K2TaBiO6 (Fm-3m)

This crystal was derived from K2TaNbO6 (P4mm; itself made from KNbO3 by substitution) by relaxing it anew from a structure of space group Fm-3m, then replacing Nb by Bi.

The geometry is from PBEsol (our DFT code, 420 eV cutoff) under symmetry constraints. Single-point runs followed with G0W0@PBEsol (VASP). Values from the machine-learned potential MACE-MPA-0 and r2SCAN (our DFT code) follow a separate relaxation.

Computing times, on virtual CPUs of a shared Intel Xeon (Granite Rapids) server
Method | k-points | One run
PBEsol (our DFT code) | 5×5×5 | 17 s on 1 CPU
r2SCAN (our DFT code) | 5×5×5 | 15 s on 1 CPU
HSE06 (our DFT code) | 3×3×3 | 44 s on 1 CPU
G0W0@PBEsol (VASP) | 2×2×2 | not given
MACE-MPA-0 | n/a | under 1 s on 1 CPU
One run is the wall time to compute the 10-atom cell from scratch, at fixed geometry with those k-points, plus any analysis of its bands, orbitals and charges, which differs between methods.

The G0W0@PBEsol gap is rough, as its k-mesh is coarse. Spin-orbit coupling is left out of the properties listed below, though the crystal holds Bi.

Property | PBEsol | G0W0@PBEsol | MACE-MPA-0 | r2SCAN
Band gap (eV) | 0.66 | 1.87 | n/a | 1.14
Formation energy (eV/atom) | −1.938 | n/a | n/a | −2.075
Volume per atom (Å³) | 13.51 | n/a | 14.34 | 13.49
Bulk modulus (GPa) | 152 | n/a | 121 | 161
Harmonic-mean electron mass (m_e) | 0.262 | n/a | n/a | 0.272
Shear modulus (GPa) | 101 | n/a | 86 | 109
Debye temperature from elasticity (K) | 529 | n/a | 492 | 547

In PBEsol the gap is nearly direct; the valence edge is mainly O p; the conduction edge is mainly O p, Bi s and Ta d.

At 0 K, PBEsol finds no imaginary vibration at the zone centre, though local-orbital PBE+U in the program SIESTA finds it unstable, with imaginary vibration at the zone centre (down to 114i cm⁻¹).

The crystal is cubic, Fm-3m (No. 225), with a = 8.145 Å. Its sites are O 24e (0, 0, 0.257); K 8c (1/4, 1/4, 1/4); Bi 4a (0, 0, 0); Ta 4b (0, 0, 1/2). Ta has 6 O at 1.98 Å; Bi has 6 O at 2.10 Å.